Relaxed structures: Mn2Al2PbGe

In Mn2Al2PbGe, every Ge atom was replaced by Si or Sn. Each began in the structure of Mn2Al2PbGe, and the atoms and the lattice relaxed within its symmetry.

Mn2Al2PbGe (P4mm), spin-polarized, relaxed in LDA (VASP):
{"group": "P4mm", "cell": {"a": 3.986, "c": 5.931}, "sites": [["Al", "1a", 0, 0, 0.7375], ["Al", "1b", 0.5, 0.5, 0.2566], ["Ge", "1a", 0, 0, 0.2776], ["Mn", "2c", 0, 0.5, 0.0135], ["Pb", "1b", 0.5, 0.5, 0.7014]]}

Mn2Al2PbSn (P4mm), held on the lattice of Mn2Al2PbGe, spin-polarized, relaxed in LDA (VASP):
{"group": "P4mm", "cell": {"a": 3.986, "c": 5.931}, "sites": [["Al", "1a", 0, 0, 0.7568], ["Al", "1b", 0.5, 0.5, 0.2422], ["Mn", "2c", 0, 0.5, 0.0045], ["Pb", "1b", 0.5, 0.5, 0.6933], ["Sn", "1a", 0, 0, 0.2987]]}
